Computed properties of AgKBr2 (P4/mmm)

AgKBr2 was built from LiTlBr2 (P4/mmm; itself made from TlBr by substitution) by replacing Tl by K, then replacing Li by Ag.

How was it computed?
Structure relaxed by PBE in the program GPAW. Also run on that structure: the hybrid HSE06@PBE (GPAW) and RPBE+D3 (VASP). Relaxed separately: the machine-learned potential PET-MAD-S 1.6.

Computing times, on virtual CPUs of a shared server
Method | k-points | One run
PBE (GPAW) | 9×9×2 | 3.2 min on 8 CPUs
RPBE+D3 (VASP) | 9×9×2 | not given
HSE06@PBE (GPAW) | 5×5×1 | 4.6 min on 4 CPUs
PET-MAD-S 1.6 | n/a | under 1 s on 1 CPU
One run is the wall time to compute the 12-atom cell from scratch, at fixed geometry with those k-points, plus any analysis of its bands, orbitals and charges, which differs between methods.

A machine-learned potential finds that this structure, once disturbed, distorts and gains at least 133 meV per atom. The HSE06@PBE k-mesh misses a band edge, which was reached by a step of 0.12 eV along the PBE bands. The formation energy's elemental references include the Br2 molecule.

Where are the atoms?
The crystal is tetragonal, P4/mmm (No. 123), with a = 3.795 Å, c = 22.877 Å. Its sites are Ag 2g (0, 0, 0.3506), 1b (0, 0, 1/2); Br 2h (1/2, 1/2, 0.0898), 2h (1/2, 1/2, 0.2698), 2h (1/2, 1/2, 0.4234); K 2g (0, 0, 0.1797), 1a (0, 0, 0).

What does the calculation predict?
Method | Band gap (eV) | Formation energy (eV/atom) | Volume per atom (Å³)
PBE | 0.77 | −0.948 | 27.45
HSE06@PBE | 1.76 | n/a | n/a
PET-MAD-S 1.6 | n/a | −1.173 | 26.70
RPBE+D3 | 0.91 | n/a | n/a

In PBE the gap is indirect; the valence edge is mainly Br p and Ag d; the conduction edge is mainly Ag s and Br p.

What is known of its stability?
At 0 K, PET-MAD-S 1.6 finds it unstable, with imaginary vibration at the zone centre (down to 76i cm⁻¹).